Relaxed structures: Mg6AlSn

In Mg6AlSn, one Mg atom in 18 (site 2 of 2) was replaced by Ag, Cd or In. All runs used one cell of 24 atoms, in which the atoms and the lattice relaxed.

Ag substituting for Mg (site 2 of 2) in Mg6AlSn (P-6m2), 1 in 18, relaxed in PBE:
24
Lattice="5.4118 5.1324 3.07 0.0472 5.1324 -6.2217 -5.4452 5.1225 3.1438" pbc="T T T"
Ag 0.912 6.415 -4.726
Sn -1.83 6.413 -3.074
Al 1.858 9.002 -3.116
Mg -3.585 9.041 -3.022
Mg 0.915 6.393 -1.708
Mg 4.582 9.035 -1.581
Mg 0.955 11.568 -1.597
Mg -0.898 3.84 -1.529
Mg -0.861 8.976 -1.51
Mg -1.921 11.559 -0.071
Mg 1.8 3.794 0.025
Mg -1.844 6.384 0.019
Sn 3.615 6.415 -0.045
Al -3.611 8.95 0.042
Mg 1.813 8.965 -0.027
Mg 0.94 6.396 1.547
Mg -0.914 8.987 1.547
Mg -0.855 3.779 1.597
Mg -4.507 6.402 1.587
Mg 0.886 11.556 1.579
Sn -1.778 6.406 3.09
Mg 3.596 6.418 3.102
Al 1.804 8.976 3.106
Mg -0.906 8.979 4.67

Cd substituting for Mg (site 2 of 2) in Mg6AlSn (P-6m2), 1 in 18, relaxed in PBE:
24
Lattice="5.4329 5.1469 3.0844 0.0453 5.1469 -6.2473 -5.4787 5.1473 3.1631" pbc="T T T"
Cd 0.926 6.434 -4.722
Sn -1.864 6.423 -3.075
Mg -3.608 9.034 -3.061
Al 1.858 9.042 -3.119
Mg 0.918 6.424 -1.658
Mg 4.571 9.019 -1.589
Mg 0.939 11.599 -1.597
Mg -0.893 3.855 -1.535
Mg -0.879 9.007 -1.522
Mg 1.817 3.848 0.002
Mg -1.853 6.415 0.015
Sn 3.632 6.434 -0.035
Al -3.631 8.972 0.05
Mg 1.807 8.995 -0.014
Mg -1.896 11.59 -0.034
Mg -0.892 3.834 1.592
Mg -4.526 6.426 1.568
Mg 0.927 6.426 1.558
Mg -0.916 9.02 1.558
Mg 0.886 11.589 1.582
Sn -1.776 6.445 3.096
Mg 3.576 6.442 3.112
Al 1.803 9.007 3.123
Mg -0.929 9.012 4.707

In substituting for Mg (site 2 of 2) in Mg6AlSn (P-6m2), 1 in 18, relaxed in PBE:
24
Lattice="5.4581 5.151 3.0702 0.0702 5.151 -6.2619 -5.51 5.1378 3.1812" pbc="T T T"
In 0.95 6.438 -4.742
Sn -1.864 6.412 -3.067
Mg -3.607 9.015 -3.075
Al 1.886 9.053 -3.133
Mg 0.936 6.429 -1.647
Mg 4.599 9.007 -1.615
Mg 0.959 11.6 -1.611
Mg -0.877 3.854 -1.537
Mg -0.869 9.006 -1.53
Mg 1.833 3.868 -0.018
Mg -1.853 6.413 0.013
Sn 3.659 6.438 -0.05
Mg 1.822 8.996 -0.021
Mg -1.873 11.584 -0.026
Al -3.634 8.96 0.055
Mg -0.908 3.847 1.588
Mg -4.54 6.414 1.562
Mg 0.93 6.426 1.557
Mg -0.907 9.017 1.555
Mg 0.905 11.587 1.571
Sn -1.774 6.45 3.102
Mg 3.574 6.448 3.099
Al 1.817 9.007 3.122
Mg -0.941 9.008 4.721
